Relaxed structures: SnPtSe4

In SnPtSe4, every Sn atom was replaced by Ti, Zr, Nb or Hf. Each began in the structure of SnPtSe4, and the atoms and the lattice relaxed within its symmetry.

TiPtSe4 (P21/m), held on the lattice of SnPtSe4, relaxed in rev-vdW-DF2 (VASP):
{"group": "P2_1/m", "cell": {"a": 8.392, "b": 3.832, "c": 8.958, "beta": 98.25}, "sites": [["Pt", "2e", 0.1288, 0.75, 0.3758], ["Se", "2e", 0.0743, 0.75, 0.6488], ["Se", "2e", 0.1705, 0.75, 0.0967], ["Se", "2e", 0.3353, 0.25, 0.4039], ["Se", "2e", 0.3994, 0.25, 0.8348], ["Ti", "2e", 0.3824, 0.25, 0.1156]]}
